Relaxed structures from a DFT study of Re on Ge's site in GeSi (F-43m)

They can include metastable forms and reference structures, such as a clean host or a free molecule. Learned potentials proposed many of the starting structures, and made any amorphous part.

A periodic cell (Ge26ReSi27, net moment 1 μB), relaxed in DD-RSH-CAM:
54
Lattice="-8.3202 0 8.3202 0 8.3202 8.3202 -8.3202 8.3202 0" pbc="T T T"
Ge -5.54 2.768 2.771
Si -6.92 6.92 4.144
Si -4.153 4.155 4.158
Si -9.705 9.697 4.151
Ge -5.54 5.554 5.549
Ge -8.32 8.311 5.534
Ge -11.082 11.095 5.544
Ge -5.548 11.095 5.547
Ge -8.311 13.869 5.559
Si -6.919 4.141 6.925
Si -9.706 6.908 6.929
Si -4.136 6.925 6.926
Si -12.477 9.699 6.923
Si -6.929 9.682 6.931
Si -9.699 12.47 6.933
Ge -8.316 5.531 8.317
Ge -11.098 8.314 8.314
Ge -5.531 8.313 8.322
Re -0.012 8.311 8.313
Ge -13.87 11.073 8.322
Ge -8.313 11.088 8.318
Ge -11.072 13.868 8.322
Si -9.708 4.14 9.712
Si -12.491 6.92 9.707
Si -6.924 6.907 9.707
Si -15.291 9.64 9.656
Si -9.7 9.682 9.705
Si -4.148 9.698 9.712
Si -12.478 12.464 9.689
Si -6.924 12.467 9.707
Si -9.653 15.278 9.666
Ge -11.086 5.554 11.088
Ge -13.866 8.346 11.085
Ge -8.308 8.314 11.102
Ge -16.627 11.073 11.08
Ge -11.086 11.095 11.084
Ge -13.854 13.852 11.1
Ge -8.317 13.863 11.081
Ge -11.077 16.623 11.083
Si -9.707 6.923 12.493
Si -12.479 9.711 12.474
Si -6.919 9.699 12.486
Si -15.266 12.465 12.475
Si -9.693 12.462 12.477
Si -12.478 15.263 12.481
Ge -11.089 8.35 13.863
Ge -8.319 11.08 13.869
Ge -11.095 13.854 13.855
Ge -13.876 16.621 13.884
Si -9.674 9.667 15.274
Si -12.473 12.461 15.259
Si -15.304 15.285 15.311
Ge -11.081 11.077 16.633
Ge -13.873 13.864 16.629

A periodic cell (Ge26ReSi27, net moment 1 μB), relaxed in DD-RSH-CAM:
54
Lattice="-8.3202 0 8.3202 0 8.3202 8.3202 -8.3202 8.3202 0" pbc="T T T"
Ge -2.78 0.037 2.777
Si -6.922 6.937 4.137
Si -4.153 4.164 4.151
Si -9.691 9.715 4.164
Ge -5.527 0.037 5.529
Ge -8.308 2.768 5.546
Ge -5.539 5.55 5.532
Ge -8.309 8.305 5.535
Ge -11.083 11.095 5.541
Ge -8.325 13.858 5.544
Si -6.918 4.165 6.917
Si -9.696 6.929 6.927
Si -4.147 6.934 6.921
Si -12.463 9.72 6.936
Si -6.925 9.698 6.925
Si -9.7 12.476 6.937
Ge -11.061 2.751 8.309
Ge -5.561 2.755 8.311
Ge -8.312 5.53 8.313
Ge -11.09 8.305 8.312
Ge -5.535 8.307 8.312
Ge -8.313 11.076 8.312
Ge -11.091 13.859 8.313
Re -8.306 16.527 8.317
Si -9.711 4.165 9.704
Si -12.48 6.932 9.7
Si -6.928 6.93 9.697
Si -15.322 9.672 9.652
Si -9.702 9.697 9.698
Si -4.161 9.722 9.688
Si -12.486 12.465 9.696
Si -6.926 12.478 9.687
Si -9.718 15.272 9.717
Ge -8.324 2.771 11.081
Ge -11.088 5.551 11.091
Ge -13.87 8.329 11.069
Ge -8.315 8.307 11.089
Ge -11.086 11.084 11.08
Ge -5.544 11.095 11.083
Ge -13.862 13.856 11.086
Ge -8.306 13.855 11.081
Si -9.705 6.94 12.484
Si -12.474 9.712 12.469
Si -6.936 9.717 12.463
Si -15.248 12.473 12.473
Si -9.699 12.47 12.472
Si -12.473 15.248 12.473
Ge -11.079 8.332 13.873
Ge -13.86 11.083 13.861
Ge -11.083 13.856 13.859
Si -12.456 12.459 15.246
Si -15.227 15.267 15.23
Si -9.622 9.661 15.296
Ge -13.85 13.852 16.627

A periodic cell (Ge26ReSi27, charge -3), relaxed in DD-RSH-CAM:
54
Lattice="-8.3202 0 8.3202 0 8.3202 8.3202 -8.3202 8.3202 0" pbc="T T T"
Ge -8.26 11.002 2.745
Ge -2.755 5.511 2.762
Ge -5.526 8.318 2.796
Si -6.925 6.899 4.136
Si -9.714 9.699 4.144
Si -4.156 4.137 4.164
Ge -8.318 8.29 5.53
Ge -2.836 8.259 5.482
Ge -5.557 5.509 5.566
Ge -11.082 11.069 5.564
Si -6.93 4.088 6.942
Si -9.71 6.907 6.931
Si -12.503 9.698 6.93
Si -6.934 9.694 6.932
Si -9.71 12.499 6.931
Si -4.14 6.885 6.951
Re -8.468 0.301 8.185
Ge -8.321 5.493 8.32
Ge -11.111 8.291 8.323
Ge -5.536 8.293 8.32
Ge -8.314 11.096 8.326
Ge -13.906 10.998 8.384
Ge -11.012 13.906 8.387
Si -9.472 15.426 9.53
Si -9.699 4.087 9.712
Si -12.507 6.899 9.714
Si -6.928 6.9 9.711
Si -15.303 9.453 9.675
Si -9.708 9.694 9.705
Si -4.14 9.697 9.707
Si -12.483 12.472 9.665
Si -6.924 12.511 9.717
Ge -8.372 13.909 11.03
Ge -11.027 16.589 11.028
Ge -8.319 8.293 11.103
Ge -11.106 11.088 11.095
Ge -5.555 11.068 11.084
Ge -13.848 13.833 11.113
Si -9.709 12.513 12.442
Si -9.689 6.886 12.499
Si -12.488 9.691 12.471
Si -6.932 9.697 12.498
Si -15.292 12.473 12.482
Si -12.492 15.314 12.471
Ge -8.368 11.099 13.821
Ge -11.123 13.858 13.84
Ge -13.864 11.087 13.856
Ge -16.575 13.903 13.946
Ge -13.937 16.588 13.936
Si -9.886 9.744 15.057
Si -12.517 12.512 15.258
Si -15.447 15.43 15.486
Ge -11.131 11.093 16.589
Ge -13.938 13.913 16.587
